Relaxed structures: PrCuAl3

Films of PrCuAl3 with (100) faces were cut to different thicknesses. Each has the bulk's composition, and bare surfaces. The in-plane lattice was held at the bulk's, and all atoms relaxed.

PrCuAl3 (I4mm), spin-polarized, relaxed in PBEsol (VASP):
{"group": "I4mm", "cell": {"a": 4.205, "c": 10.485}, "sites": [["Al", "2a", 0, 0, 0.5913], ["Al", "4b", 0, 0.5, 0.2512], ["Cu", "2a", 0, 0, 0.3671], ["Pr", "2a", 0, 0, 0.0032]]}

The (100) surface of PrCuAl3 (I4mm), 4.2 Å film, spin-polarized, relaxed in PBEsol (VASP):
10
Lattice="10.5907 0 0 0 4.1837 0 0 0 15.0918" pbc="T T F"
Al 1.047 2.092 6.307
Al 2.7 0 6.459
Al 7.865 0 6.635
Cu 9.216 2.092 6.561
Pr 5.268 2.092 6.754
Pr 10.563 0 8.338
Cu 3.921 0 8.531
Al 2.57 2.092 8.457
Al 7.995 2.092 8.633
Al 6.342 0 8.785
